Relaxed structures: Hf2TiS6

One point defect at a time was put into Hf2TiS6: S vacancy (next to 1 Hf and 2 Ti); Hf vacancy; Ti-on-Hf antisite. The perfect cell has 27 atoms. Its lattice was held, and the atoms relaxed.

A neutral S vacancy (next to 1 Hf and 2 Ti) in Hf2TiS6 (C2/m), 27-atom cell, spin-polarized, relaxed in r2SCAN+D3(BJ) (VASP):
26
Lattice="2.308 0 -8.1292 -6.5709 5.3352 -0.0491 6.5709 5.3352 0.0491" pbc="T T T"
Ti 2.232 3.248 -7.958
Ti 2.232 7.422 -7.958
S 4.476 3.532 -7.079
S -2.028 5.335 -7.084
S 4.476 7.138 -7.079
S 1.615 5.335 -6.856
S 1.473 1.677 -6.518
S 1.473 8.993 -6.518
Hf -2.797 3.546 -5.514
Hf 3.698 5.335 -5.472
Hf -2.797 7.124 -5.514
S -0.6 3.628 -4.257
S 5.968 5.335 -4.282
S -0.6 7.043 -4.257
S 2.94 3.56 -3.85
S -3.769 5.335 -3.904
S 2.94 7.11 -3.85
Hf -1.687 5.335 -2.799
Hf -1.373 1.763 -2.7
Hf -1.373 8.907 -2.7
S 0.82 1.815 -1.498
S 0.82 8.855 -1.498
S -2.113 3.577 -1.099
S 4.389 5.335 -1.072
S -2.113 7.094 -1.099
Ti -6.533 5.335 -0.053

A neutral S vacancy (next to 1 Hf and 2 Ti) in Hf2TiS6 (C2/m), 27-atom cell, spin-polarized, relaxed in rev-vdW-DF2 (VASP):
26
Lattice="2.2809 0 -8.0968 -6.5352 5.3232 -0.0607 6.5352 5.3232 0.0607" pbc="T T T"
Ti 2.196 3.244 -7.927
Ti 2.196 7.402 -7.927
S 4.45 3.53 -7.07
S -2.005 5.323 -7.087
S 4.45 7.117 -7.07
S 1.558 5.323 -6.817
S 1.433 1.672 -6.486
S 1.433 8.975 -6.486
Hf -2.78 3.54 -5.499
Hf -2.78 7.107 -5.499
Hf 3.655 5.323 -5.441
S -0.569 3.614 -4.259
S 5.95 5.323 -4.275
S -0.569 7.032 -4.259
S -3.764 5.323 -3.885
S 2.891 3.548 -3.813
S 2.891 7.099 -3.813
Hf -1.658 5.323 -2.788
Hf -1.369 1.756 -2.692
Hf -1.369 8.891 -2.692
S 0.838 1.805 -1.497
S 0.838 8.841 -1.497
S -2.133 3.564 -1.083
S -2.133 7.082 -1.083
S 4.343 5.323 -1.036
Ti -6.491 5.323 -0.071

A neutral Hf vacancy in Hf2TiS6 (C2/m), 27-atom cell, spin-polarized, relaxed in r2SCAN+D3(BJ) (VASP):
26
Lattice="2.308 0 -8.1292 -6.5709 5.3352 -0.0491 6.5709 5.3352 0.0491" pbc="T T T"
Ti -4.24 5.335 -8.171
S -2.093 5.335 -7.063
S 4.366 3.65 -6.975
S 4.366 7.021 -6.975
S 1.496 1.77 -6.666
S 1.696 5.335 -6.667
S 1.496 8.9 -6.666
Hf 3.678 1.829 -5.411
Hf 3.678 8.841 -5.411
S -0.618 3.566 -4.323
S -0.618 7.105 -4.323
S 5.971 5.335 -4.205
S -3.685 5.335 -3.866
S 2.957 3.569 -3.821
S 2.957 7.101 -3.821
Hf 5.157 3.577 -2.682
Hf -1.411 5.335 -2.699
Hf 5.157 7.093 -2.682
S 0.831 1.771 -1.497
S 0.801 5.335 -1.54
S 0.831 8.899 -1.497
S -2.18 3.566 -1.082
S -2.18 7.105 -1.082
S 4.41 5.335 -1.032
Ti 0.032 3.546 -0.025
Ti 0.032 7.125 -0.025

A neutral Hf vacancy in Hf2TiS6 (C2/m), 27-atom cell, spin-polarized, relaxed in rev-vdW-DF2 (VASP) (doubtful):
26
Lattice="2.2809 0 -8.0968 -6.5352 5.3232 -0.0607 6.5352 5.3232 0.0607" pbc="T T T"
Ti 2.318 3.561 -8.088
Ti 2.318 7.086 -8.088
S -2.063 5.323 -7.056
S 4.363 3.606 -6.986
S 4.363 7.04 -6.986
S 1.575 5.323 -6.678
S 1.452 1.764 -6.632
S 1.452 8.882 -6.632
Hf 3.646 1.838 -5.384
Hf 3.646 8.809 -5.384
S -0.591 3.565 -4.319
S -0.591 7.081 -4.319
S 5.973 5.323 -4.178
S 2.918 3.554 -3.777
S -3.695 5.323 -3.846
S 2.918 7.092 -3.777
Hf 5.13 3.571 -2.666
Hf -1.419 5.323 -2.684
Hf 5.13 7.076 -2.666
S 0.848 1.761 -1.498
S 0.817 5.323 -1.541
S 0.848 8.886 -1.498
S -2.208 3.551 -1.072
S -2.208 7.095 -1.072
S 4.365 5.323 -0.995
Ti -6.494 5.323 -0.071

A neutral Ti-on-Hf antisite in Hf2TiS6 (C2/m), 27-atom cell, relaxed in r2SCAN+D3(BJ) (VASP):
27
Lattice="2.308 0 -8.1292 -6.5709 5.3352 -0.0491 6.5709 5.3352 0.0491" pbc="T T T"
Ti 2.316 3.566 -8.112
Ti 2.316 7.104 -8.112
S -2.09 5.335 -7.066
S 4.461 3.621 -6.981
S 4.461 7.049 -6.981
S 1.508 1.78 -6.651
S 1.508 8.891 -6.651
S 1.562 5.335 -6.593
Hf 3.688 1.799 -5.423
Ti 3.682 5.335 -5.427
Hf 3.688 8.871 -5.423
S -0.616 3.559 -4.316
S 5.904 5.335 -4.318
S -0.616 7.111 -4.316
S 2.928 3.619 -3.856
S -3.662 5.335 -3.868
S 2.928 7.052 -3.856
Hf -1.388 1.767 -2.724
Hf -1.402 5.335 -2.692
Hf -1.388 8.903 -2.724
S 0.809 1.786 -1.488
S 0.799 5.335 -1.478
S 0.809 8.884 -1.488
S -2.166 3.548 -1.097
S 4.414 5.335 -1.056
S -2.166 7.123 -1.097
Ti -6.546 5.335 -0.064

A neutral Ti-on-Hf antisite in Hf2TiS6 (C2/m), 27-atom cell, relaxed in rev-vdW-DF2 (VASP):
27
Lattice="2.2809 0 -8.0968 -6.5352 5.3232 -0.0607 6.5352 5.3232 0.0607" pbc="T T T"
Ti 2.291 3.558 -8.076
Ti 2.291 7.089 -8.076
S -2.066 5.323 -7.06
S 4.446 3.617 -6.961
S 4.446 7.03 -6.961
S 1.462 1.775 -6.618
S 1.517 5.323 -6.555
S 1.462 8.872 -6.618
Hf 3.655 1.796 -5.399
Ti 3.643 5.323 -5.402
Hf 3.655 8.85 -5.399
S -0.595 3.552 -4.32
S 5.886 5.323 -4.311
S -0.595 7.094 -4.32
S 2.88 3.613 -3.822
S -3.676 5.323 -3.846
S 2.88 7.034 -3.822
Hf -1.382 1.762 -2.718
Hf -1.396 5.323 -2.681
Hf -1.382 8.884 -2.718
S 0.829 1.784 -1.491
S 0.817 5.323 -1.481
S 0.829 8.862 -1.491
S -2.18 3.538 -1.082
S -2.18 7.108 -1.082
S 4.366 5.323 -1.029
Ti -6.505 5.323 -0.079
